Relaxed structures: SnSiGe2

In SnSiGe2, every Sn atom was replaced by Zr or Pb. Each began in the structure of SnSiGe2, and the atoms and the lattice relaxed within its symmetry.

ZrSiGe2 (P3m1), unstable to distortion according to a learned potential, relaxed in PBEsol (GPAW):
{"group": "P3m1", "cell": {"a": 4.024, "c": 7.147}, "sites": [["Ge", "1a", 0, 0, 0.5693], ["Ge", "1b", "1/3", "2/3", 0.451], ["Si", "1a", 0, 0, 0.9087], ["Zr", "1b", "1/3", "2/3", 0.071]]}

PbSiGe2 (P3m1), held on the lattice of SnSiGe2, relaxed in PBEsol (GPAW):
{"group": "P3m1", "cell": {"a": 4.117, "c": 6.794}, "sites": [["Ge", "1a", 0, 0, 0.5652], ["Ge", "1b", "1/3", "2/3", 0.4555], ["Pb", "1b", "1/3", "2/3", 0.0628], ["Si", "1a", 0, 0, 0.9165]]}
